Relaxed structures: Ga3AlN4

In Ga3AlN4, one Al atom in 4 was replaced by Ge or Pb. All runs used one cell of 32 atoms, in which the atoms and the lattice relaxed.

Ge substituting for Al in Ga3AlN4 (Pm), 1 in 4, relaxed in PBEsol (VASP):
32
Lattice="-5.1842 0 -5.4989 5.1878 0 -5.5022 -5.186 -6.3517 0.0017" pbc="T T T"
N -1.958 -3.173 -10.085
Ga -0.005 -0.018 -10.094
Ga -2.564 -4.764 -9.158
Ga -2.593 -1.585 -9.157
N -4.551 -4.764 -9.123
N -7.089 -4.764 -7.327
Ge -5.182 -4.764 -7.332
N -1.888 -4.764 -7.333
N -1.895 -1.584 -7.332
Al 0.006 -1.6 -7.343
N -4.557 -6.345 -6.459
N -4.557 -3.183 -6.459
N 0.622 -3.172 -6.455
Ga -2.558 -6.35 -6.431
Ga -2.558 -3.177 -6.431
Ga -2.598 -0.019 -6.413
N -1.963 -6.351 -4.586
Ga -5.19 -3.176 -4.564
N -1.963 -3.177 -4.586
Ga -0.006 -3.158 -4.593
N -1.96 -0.003 -4.585
Ga -0.004 0 -4.565
Ga -2.603 -4.764 -3.678
Ga -2.594 -1.591 -3.656
N -4.557 -4.764 -3.624
N -4.555 -1.587 -3.629
N 0.631 -1.589 -3.63
Al -5.168 -4.764 -1.824
N -1.897 -1.592 -1.831
Al 0.004 -1.576 -1.843
N 0.62 -0.004 -0.954
Ga -2.6 -3.157 -0.913
